Crystal record: CaMn3Al9 (C2/m)

The starting structure is Materials Project mp-1227419.

Method
VASP relaxed the atoms and the lattice in PBE, with PBE PAW potentials (Al, Ca_pv, Mn_pv), a 520 eV cutoff, Gaussian smearing of 0.1 eV and 5×3×3 k-points along the computed cell's own vectors. The spins are collinear and spin–orbit coupling is left out, so no moment has an orbital part. An atom's moment is the part within a sphere round it, so the atoms' moments needn't add up to the cell's. In a test, such moments on V to Ni lay typically 0.2 to 0.4 μB from measured ordered moments. In a test, a search of spin orders like the one below ended with antiparallel spins for three in four known antiferromagnets, and with parallel ones for seven in eight ferromagnets.

Computing times, on virtual CPUs of a shared server
Method | k-points | Work | Runs | Total CPU time
PBE (VASP) | 5×3×3 | 1 cell of 26 atoms, relaxed | 10 | 5.8 h
A total includes any relaxation, mostly from another method's geometry, and further runs for band edges, spin states, other properties or references, whose cells and meshes can differ.

The PBE formation energy is against the pure elements, each relaxed by the same method, and has no fitted corrections. In a test on known compounds, such values lay typically 0.05 eV per atom from measured enthalpies, and over 0.18 in one case of ten. It doesn't show whether the crystal is stable against other compounds.

Structure
The crystal is monoclinic (C2/m). Its 26-atom cell in extended XYZ format, in Å:
26
Lattice="5.0651 0 -0.0028 0.0904 -6.3801 6.3016 -0.0904 -6.3801 -6.3016" pbc="T T T"
Al 0.045 -7.821 -1.357
Al 2.488 -11.319 1.356
Al 2.488 -1.441 1.356
Al 0.045 -4.939 -1.357
Al 2.597 -4.132 2.124
Al 5.001 -2.248 -2.128
Al 5.001 -10.512 -2.128
Al 2.597 -8.628 2.124
Al 3.754 -6.38 -3.153
Al 2.577 -1.441 -1.359
Al 5.02 -4.939 1.354
Al 5.02 -7.821 1.354
Al 2.577 -11.319 -1.359
Al 0.064 -10.512 2.126
Al 2.468 -8.628 -2.127
Al 2.468 -4.132 -2.127
Al 0.064 -2.248 2.126
Al 1.311 -6.38 3.15
Ca 0 0 0
Ca 2.533 -6.38 -0.001
Mn 1.221 -6.38 -3.151
Mn 1.266 -3.19 -0.001
Mn 1.266 -9.57 -0.001
Mn 3.844 -6.38 3.149
Mn 3.799 -9.57 -0.002
Mn 3.799 -3.19 -0.002

Spin moments in μB, in the same order of atoms:
PBE: −0.01 −0.01 −0.01 −0.01 0.01 0.01 0.01 0.01 −0.02 0.01 0.01 0.01 0.01 −0.01 −0.01 −0.01 −0.01 0.02 0.00 0.00 1.66 −1.68 −1.68 −1.66 1.68 1.68

Results
Property | Method and value
Net spin moment of the 26-atom cell | PBE gives 0.00 μB
Formation energy | PBE gives −0.259 eV/atom
Volume | PBE gives 15.66 Å³ per atom

In PBE the state given has antiparallel spins that cancel, and no gap or one of under 0.1 eV. Its spins started with sizes of 4 μB on Mn. The cell was doubled to hold this order. The crystal was first relaxed from a start with parallel spins, and two other patterns of signs were then tried at that geometry. The lower lay 15 meV per atom of Mn below the first state, so it was relaxed in its turn and is the one given. The first had parallel spins, with a net moment of 10.79 μB for this cell. An order that wasn't tried may lie lower. The relaxation kept the symmetry of the atoms and their starting spins. Any distortions of under 0.02 Å were then averaged out.